Relaxed structures: Ca2Cu3Zn

One point defect at a time was put into Ca2Cu3Zn: Zn-on-Cu antisite (site 1 of 2); Zn vacancy. The perfect cell has 36 atoms. Its lattice was held, and the atoms relaxed.

Ca2Cu3Zn (Fmmm), relaxed in r2SCAN:
{"group": "Fmmm", "cell": {"a": 7.889, "b": 8.396, "c": 14.515}, "sites": [["Ca", "8f", 0.25, 0.25, 0.25], ["Ca", "8g", 0.2472, 0, 0], ["Cu", "8i", 0, 0, 0.1654], ["Cu", "16m", 0, 0.2482, 0.0828], ["Zn", "8i", 0, 0, 0.3333]]}

Ca2Cu3Zn (Fmmm), relaxed in PBEsol:
{"group": "Fmmm", "cell": {"a": 7.644, "b": 8.395, "c": 14.51}, "sites": [["Ca", "8f", 0.25, 0.25, 0.25], ["Ca", "8g", 0.247, 0, 0], ["Cu", "8i", 0, 0, 0.1656], ["Cu", "16m", 0, 0.2483, 0.0829], ["Zn", "8i", 0, 0, 0.3334]]}

A neutral Zn-on-Cu antisite (site 1 of 2) in Ca2Cu3Zn (Fmmm), 36-atom cell, relaxed in r2SCAN:
{"group": "Fmm2", "cell": {"a": 8.396, "b": 23.668, "c": 14.515}, "sites": [["Ca", "8b", 0.25, 0.25, 0.0848], ["Ca", "8c", 0, 0.0836, 0.3361], ["Ca", "8c", 0, 0.0851, 0.8335], ["Ca", "8c", 0, 0.2491, 0.832], ["Ca", "16e", 0.2471, 0.0845, 0.5816], ["Cu", "4a", 0, 0, 0.4991], ["Cu", "8c", 0, 0.1669, 0.6679], ["Cu", "8c", 0, 0.1676, 0.9987], ["Cu", "8d", 0.2475, 0, 0.4165], ["Cu", "8d", 0.2492, 0, 0.7517], ["Cu", "16e", 0.248, 0.168, 0.916], ["Cu", "16e", 0.2483, 0.1664, 0.7505], ["Zn", "4a", 0, 0, 0.1695], ["Zn", "4a", 0, 0, 0.6666], ["Zn", "4a", 0, 0, 0.9973], ["Zn", "8c", 0, 0.1653, 0.1666], ["Zn", "8c", 0, 0.1686, 0.4999]]}

A neutral Zn-on-Cu antisite (site 1 of 2) in Ca2Cu3Zn (Fmmm), 36-atom cell, relaxed in PBEsol:
{"group": "Fmm2", "cell": {"a": 8.395, "b": 22.933, "c": 14.51}, "sites": [["Ca", "8b", 0.25, 0.25, 0.0864], ["Ca", "8c", 0, 0.0836, 0.3371], ["Ca", "8c", 0, 0.0851, 0.8342], ["Ca", "8c", 0, 0.249, 0.8305], ["Ca", "16e", 0.2462, 0.0845, 0.5807], ["Cu", "4a", 0, 0, 0.4994], ["Cu", "8c", 0, 0.1662, 0.6676], ["Cu", "8c", 0, 0.1684, 0.9989], ["Cu", "8d", 0.2479, 0, 0.4164], ["Cu", "8d", 0.2494, 0, 0.7514], ["Cu", "16e", 0.2482, 0.169, 0.9161], ["Cu", "16e", 0.2486, 0.1655, 0.7504], ["Zn", "4a", 0, 0, 0.1695], ["Zn", "4a", 0, 0, 0.667], ["Zn", "4a", 0, 0, 0.9977], ["Zn", "8c", 0, 0.1642, 0.1665], ["Zn", "8c", 0, 0.17, 0.4997]]}

A neutral Zn vacancy in Ca2Cu3Zn (Fmmm), 36-atom cell, relaxed in r2SCAN:
{"group": "Fmm2", "cell": {"a": 8.396, "b": 23.668, "c": 14.515}, "sites": [["Ca", "8b", 0.25, 0.25, 0.0847], ["Ca", "8c", 0, 0.082, 0.3335], ["Ca", "8c", 0, 0.0829, 0.8368], ["Ca", "8c", 0, 0.2488, 0.8324], ["Ca", "16e", 0.245, 0.082, 0.0811], ["Cu", "4a", 0, 0, 0.1722], ["Cu", "4a", 0, 0, 0.5007], ["Cu", "8c", 0, 0.1645, 0.668], ["Cu", "8c", 0, 0.1679, 0.999], ["Cu", "8d", 0.2413, 0, 0.4136], ["Cu", "8d", 0.2486, 0, 0.7492], ["Cu", "16e", 0.2477, 0.165, 0.7506], ["Cu", "16e", 0.248, 0.1665, 0.9163], ["Zn", "4a", 0, 0, 0.6667], ["Zn", "8c", 0, 0.1657, 0.167], ["Zn", "8c", 0, 0.1665, 0.5002]]}

A neutral Zn vacancy in Ca2Cu3Zn (Fmmm), 36-atom cell, relaxed in PBEsol:
{"group": "Fmm2", "cell": {"a": 8.395, "b": 22.933, "c": 14.51}, "sites": [["Ca", "8b", 0.25, 0.25, 0.0862], ["Ca", "8c", 0, 0.0817, 0.3339], ["Ca", "8c", 0, 0.0827, 0.8381], ["Ca", "8c", 0, 0.2487, 0.8312], ["Ca", "16e", 0.2443, 0.0818, 0.0801], ["Cu", "4a", 0, 0, 0.1709], ["Cu", "4a", 0, 0, 0.5008], ["Cu", "8c", 0, 0.1633, 0.6678], ["Cu", "8c", 0, 0.1693, 0.9992], ["Cu", "8d", 0.2427, 0, 0.4139], ["Cu", "8d", 0.2488, 0, 0.749], ["Cu", "16e", 0.2478, 0.1639, 0.7506], ["Cu", "16e", 0.2484, 0.1673, 0.9164], ["Zn", "4a", 0, 0, 0.6668], ["Zn", "8c", 0, 0.1649, 0.1671], ["Zn", "8c", 0, 0.1669, 0.5002]]}
